Relaxed structures: AuCu6Si

In AuCu6Si, every Au atom was replaced by Zn, Ag or Cd. Each began in the structure of AuCu6Si, and the atoms and the lattice relaxed within its symmetry.

AuCu6Si (P-6m2), relaxed in PBEsol (our DFT code):
{"group": "P-6m2", "cell": {"a": 5.182, "c": 4.212}, "sites": [["Au", "1e", "2/3", "1/3", 0], ["Cu", "3j", 0.1647, 0.3295, 0], ["Cu", "3k", 0.0118, 0.5059, 0.5], ["Si", "1b", 0, 0, 0.5]]}

AuCu6Si (P-6m2), relaxed in AM05 (VASP):
{"group": "P-6m2", "cell": {"a": 5.177, "c": 4.21}, "sites": [["Au", "1e", "2/3", "1/3", 0], ["Cu", "3j", 0.1646, 0.3293, 0], ["Cu", "3k", 0.0112, 0.5056, 0.5], ["Si", "1b", 0, 0, 0.5]]}

ZnCu6Si (P-6m2), relaxed in PBEsol (our DFT code):
{"group": "P-6m2", "cell": {"a": 5.091, "c": 4.139}, "sites": [["Cu", "3j", 0.1654, 0.3308, 0], ["Cu", "3k", 0.002, 0.501, 0.5], ["Si", "1b", 0, 0, 0.5], ["Zn", "1e", "2/3", "1/3", 0]]}

ZnCu6Si (P-6m2), relaxed in AM05 (VASP):
{"group": "P-6m2", "cell": {"a": 5.091, "c": 4.137}, "sites": [["Cu", "3j", 0.1653, 0.3306, 0], ["Cu", "3k", 0.0021, 0.501, 0.5], ["Si", "1b", 0, 0, 0.5], ["Zn", "1e", "2/3", "1/3", 0]]}

AgCu6Si (P-6m2), relaxed in PBEsol (our DFT code):
{"group": "P-6m2", "cell": {"a": 5.159, "c": 4.209}, "sites": [["Ag", "1e", "2/3", "1/3", 0], ["Cu", "3j", 0.1651, 0.3301, 0], ["Cu", "3k", 0.0108, 0.5054, 0.5], ["Si", "1b", 0, 0, 0.5]]}

AgCu6Si (P-6m2), relaxed in AM05 (VASP):
{"group": "P-6m2", "cell": {"a": 5.155, "c": 4.207}, "sites": [["Ag", "1e", "2/3", "1/3", 0], ["Cu", "3j", 0.1649, 0.3299, 0], ["Cu", "3k", 0.0105, 0.5052, 0.5], ["Si", "1b", 0, 0, 0.5]]}

CdCu6Si (P-6m2), relaxed in PBEsol (our DFT code):
{"group": "P-6m2", "cell": {"a": 5.223, "c": 4.199}, "sites": [["Cd", "1e", "2/3", "1/3", 0], ["Cu", "3j", 0.1646, 0.3292, 0], ["Cu", "3k", 0.0148, 0.5074, 0.5], ["Si", "1b", 0, 0, 0.5]]}

CdCu6Si (P-6m2), relaxed in AM05 (VASP):
{"group": "P-6m2", "cell": {"a": 5.226, "c": 4.201}, "sites": [["Cd", "1e", "2/3", "1/3", 0], ["Cu", "3j", 0.1645, 0.329, 0], ["Cu", "3k", 0.0149, 0.5075, 0.5], ["Si", "1b", 0, 0, 0.5]]}
